Tetragonal MnFe3In4 from first principles

This crystal was built from MnFe3Al4 (P4/mmm) by replacing Al by In.

Structure relaxed by PBEsol in the program VASP. Relaxed separately: the machine-learned potential MACE-MPA-0.

Computing times, on virtual CPUs of a shared AMD EPYC server
Method | k-points | One run
PBEsol (VASP) | 11×11×3 | not given
r2SCAN+rVV10 (our DFT code) | 11×11×3 | 57 s on 1 CPU
MACE-MPA-0 | n/a | under 1 s on 1 CPU
PBEsol+DMFT (w2dynamics) | 12×12×2 | not given
One run is the wall time to compute the 8-atom cell from scratch, at fixed geometry with those k-points, plus any analysis of its bands, orbitals and charges, which differs between methods. DMFT's k-points and times are for primitive cells, which can have fewer atoms, and one run covers its bands and all the iterations of its loop.

A machine-learned potential finds that this structure, once disturbed, distorts and gains at least 32 meV per atom. Relaxed with PBEsol (our DFT code) in place of PBEsol (VASP), this cell has proportions that differ by 5%, so its geometry is uncertain. The formation energy's elemental references include antiferromagnetic fcc Mn. The anisotropy is the energy with the spins across an axis, as a mean over such directions, less that with them along it. Here that axis is the crystal's main axis of symmetry. It is the spin-orbit part alone, with no dipolar or shape energy, for a perfectly ordered crystal at 0 K, from the magnetic force theorem on a finer k-mesh than the one listed (in the first method, 22×22×5). In tests on 17 metals, PBEsol gave the measured sign for 16, but came within a factor of two for only 10. The spins were started parallel, and another order may lie lower.

The crystal is tetragonal (P4/mmm). Its primitive cell in POSCAR format:
MnFe3In4
1.0
2.9476 0 0
0 2.9476 0
0 0 14.5793
In Mn Fe
4 1 3
Direct
0.5 0.5 0.1302
0.5 0.5 0.8698
0.5 0.5 0.3775
0.5 0.5 0.6225
0 0 0
0 0 0.5
0 0 0.2547
0 0 0.7453

Property | Method and value
Formation energy (eV/atom) | PBEsol gives 0.288, MACE-MPA-0 gives 0.282
Spin moment per atom (μB) | PBEsol gives 1.17
Volume per atom (Å³) | PBEsol gives 15.83, MACE-MPA-0 gives 16.80
Magnetocrystalline anisotropy (positive for an easy axis), in meV/atom | PBEsol gives −0.252

It has no band gap in PBEsol, and the states at the Fermi level are mainly Fe d. In our DFT code, PBEsol gives a magnetocrystalline anisotropy (positive for an easy axis) of −0.317 meV/atom. LDA in our DFT code disagrees on the spin moment per atom, giving 0.74 μB. r2SCAN+rVV10 in our DFT code disagrees on the spin moment per atom, giving 1.47 μB. The hybrid HSE06 in our DFT code has no result, as it relaxes the crystal to another structure. Dynamical mean-field theory (PBEsol+DMFT in w2dynamics; U = 6.6 eV and J = 0.82 eV on Fe d; U = 6 eV and J = 0.76 eV on Mn d) describes the paramagnet at 600 K. Such results depend on U and J. The paramagnet is a metal whose carriers scatter off the localised d electrons of Mn, so no mass enhancement is given. It has unscreened d moments of up to 3.2 μB.

At 0 K, PBEsol in our DFT code finds no imaginary vibration at the zone centre, though MACE-MPA-0 finds it unstable, with imaginary vibration in a supercell of 32 atoms (down to 98i cm⁻¹). In PBEsol it is unstable against its elements.